Crystal record: Li6PtPb2 (P-62m)

Li6PtPb2 was derived from Li6CoBi2 (P-62m; itself made from Hf6CoBi2 by substitution) by replacing Bi by Pb, then replacing Co by Pt.

VASP relaxed the cell in PBEsol, with PBE PAW potentials (Li_sv, Pt, Pb_d), a 520 eV cutoff, Gaussian smearing of 0.1 eV. A copy was also relaxed with the machine-learned potential MACE-MPA-0.

Computing times, on virtual CPUs of a shared server
Method | k-points | Work | Runs | Total CPU time
PBEsol (VASP) | 4×4×10 | 4 cells of 9 atoms, relaxed | 40 | 1.9 h
MACE-MPA-0 | n/a | 4 cells of 9 atoms, relaxed, some with phonons and elastic constants | 96 | 0.7 min
This crystal was computed as one of a series. A total includes any relaxation, mostly from another method's geometry, and further runs for band edges, spin states, other properties or references, whose cells and meshes can differ.

The density of states is a broadened average over interpolated bands, and can be 20% or more from the value at the Fermi level itself.

The crystal is hexagonal (P-62m). Its primitive cell in fractional coordinates:
a, b, c = 7.751, 7.751, 3.108 Å; α, β, γ = 90°, 90°, 120°
Li 0.6456 0 0.5
Li 0.3544 0.3544 0.5
Li 0 0.6456 0.5
Li 0.2663 0 0
Li 0.7337 0.7337 0
Li 0 0.2663 0
Pt 0 0 0.5
Pb 0.3333 0.6667 0
Pb 0.6667 0.3333 0

Property | Method and value
Formation energy (eV/atom) | PBEsol gives −0.308, MACE-MPA-0 gives −0.320
Volume per atom (Å³) | PBEsol gives 17.97, MACE-MPA-0 gives 18.73
Bulk modulus (GPa) | MACE-MPA-0 gives 30
Density of states at E_F (states/eV per atom) | PBEsol gives 0.24

It has no band gap in PBEsol.

At 0 K, MACE-MPA-0 finds it unstable, with imaginary vibration in a supercell of 36 atoms (down to 32i cm⁻¹).